La2CF2 (P-3m1)

La2CF2 was built from Y2CF2 (P-3m1) by replacing Y by In, then replacing In by La.

r2SCAN: meta-GGA DFT (our DFT code), gave the structure
HSE06: hybrid DFT (VASP), relaxed for itself
PBEsol: plane-wave DFT (Quantum ESPRESSO), relaxed for itself

Computing times, on virtual CPUs of a shared AMD EPYC server
Method | k-points | One run
r2SCAN (our DFT code) | 9×9×5 | 32 s on 1 CPU
r2SCAN (VASP) | 9×9×5 | not given
PBEsol (Quantum ESPRESSO) | 9×9×5 | not given
r2SCAN+SOC (our DFT code) | 9×9×5 | 49 s on 1 CPU
v2-sregTM (VASP) | 9×9×5 | not given
HISS+SOC (our DFT code) | 5×5×3 | 1.7 min on 2 CPUs
HSE06 (VASP) | 5×5×3 | not given
RPA@r2SCAN (VASP) | n/a | not given
One run is the wall time to compute the 5-atom cell from scratch, at fixed geometry with those k-points, plus any analysis of its bands, orbitals and charges, which differs between methods. Semilocal runs correct the energies, forces and stresses of HISS+SOC (our DFT code) and HSE06 (VASP) for a coarse k-mesh, and a single run's time leaves them out. The RPA's time for a cell covers about twenty starts of its program, on the primitive cell and several k-meshes, which count as one run.

The formation energy's elemental references include diamond-cubic C. The HSE06 k-mesh is coarse, which can put its gap about 0.1 eV off.

Property | r2SCAN | HSE06 | PBEsol
Band gap (eV) | 1.04 | 1.59 | 0.75
Formation energy (eV/atom) | −2.570 | −2.460 | −2.318
Volume per atom (Å³) | 18.24 | 18.14 | 17.69
Harmonic-mean electron mass (m_e) | 0.705 | 0.617 | n/a
Harmonic-mean hole mass (m_e) | n/a | 2.24 | n/a
Highest TO phonon at Γ (cm⁻¹) | 470 | n/a | 466

In r2SCAN the gap is direct; the valence edge is mainly C p and La d; the conduction edge is mainly La d. v2-sregTM in the program VASP disagrees on the harmonic-mean hole mass, giving 3.38 m_e. rVV10 in our DFT code disagrees on the harmonic-mean hole mass, giving 3.38 m_e. The hybrid HSE06 in our DFT code has no result, as it relaxes the parent to another structure. The machine-learned potential PET-MAD-S 1.6 has no result, as it relaxes the parent to another structure.

At 0 K, r2SCAN finds no imaginary vibration at the zone centre. The RPA's numerical error is about 5 meV per atom in a crystal with a clear gap and 15 in one without, or at times three times that, so it doesn't resolve smaller differences. In RPA@r2SCAN (VASP), at the r2SCAN geometry, this crystal's formation energy from the elements is −2.400 eV/atom.

The crystal is trigonal (P-3m1). Its primitive cell in POSCAR format:
La2CF2
1.0
3.9476 0 0
-1.9738 3.4187 0
0 0 6.7561
C F La
1 2 2
Direct
0 0 0
0.3333 0.6667 0.6134
0.6667 0.3333 0.3866
0.3333 0.6667 0.219
0.6667 0.3333 0.781